Computed properties of HgGe2SnS4 (Cmmm)

HgGe2SnS4 was modelled from MgPb2SnS4 (Cmmm; itself made from PbS by substitution) by replacing Mg by Hg, then replacing Pb by Ge.

VASP relaxed the cell in r2SCAN, with PBE PAW potentials (S, Ge_d, Sn_d, Hg), a 500 eV cutoff, Gaussian smearing of 0.1 eV. That geometry also served for the hybrid HSE06 (VASP). A copy was also relaxed with PBEsol (VASP) and the machine-learned potential PET-MAD-S 1.6.

Computing times, on virtual CPUs of a shared AMD EPYC server
Method | k-points | One run
r2SCAN (VASP) | 6×6×10 | 3.9 min on 4 CPUs
PBEsol (VASP) | 6×6×10 | 3.7 min on 2 CPUs
TASK (VASP) | 6×6×10 | 18 min on 4 CPUs
HSE06 (VASP) | 6×6×8 | 57 min on 16 CPUs
PET-MAD-S 1.6 | n/a | under 1 s on 1 CPU
One run is the wall time to compute the 8-atom cell from scratch, at fixed geometry with those k-points, plus any analysis of its bands, orbitals and charges, which differs between methods. HSE06 (VASP) takes its exact exchange from every second k-point along each axis.

A machine-learned potential finds that this structure, once disturbed, distorts and gains at least 57 meV per atom. The formation energy's elemental references include the S8 molecule. HSE06 tends to make a metal's bands too wide and its moments too large, so a GGA is often nearer to measurement. The density of states is a broadened average over interpolated bands, and can be 20% or more from the value at the Fermi level itself.

The crystal is orthorhombic (Cmmm). Its primitive cell in extended XYZ format, in Å:
8
Lattice="3.8889 -5.567 0 3.8889 5.567 0 0 0 3.9316" pbc="T T T"
Hg 0 0 1.966
S 5.844 0 0
S 3.889 2.772 1.966
S 3.889 -2.772 1.966
S 1.934 0 0
Sn 3.889 0 1.966
Ge 1.944 2.783 0
Ge 1.944 -2.783 0

Method | Formation energy (eV/atom) | Volume per atom (Å³) | Bulk modulus (GPa) | Density of states at E_F (states/eV per atom)
r2SCAN | −0.161 | 21.28 | n/a | 0.14
HSE06 | n/a | n/a | n/a | 0.08
PBEsol | −0.237 | 20.60 | n/a | 0.17
PET-MAD-S 1.6 | −0.210 | 21.36 | 62 | n/a

It has no band gap in r2SCAN, and the states at the Fermi level are mainly S p and Sn s. It has none in HSE06 either.

At 0 K, PET-MAD-S 1.6 finds it unstable, with imaginary vibration at the zone centre (down to 171i cm⁻¹).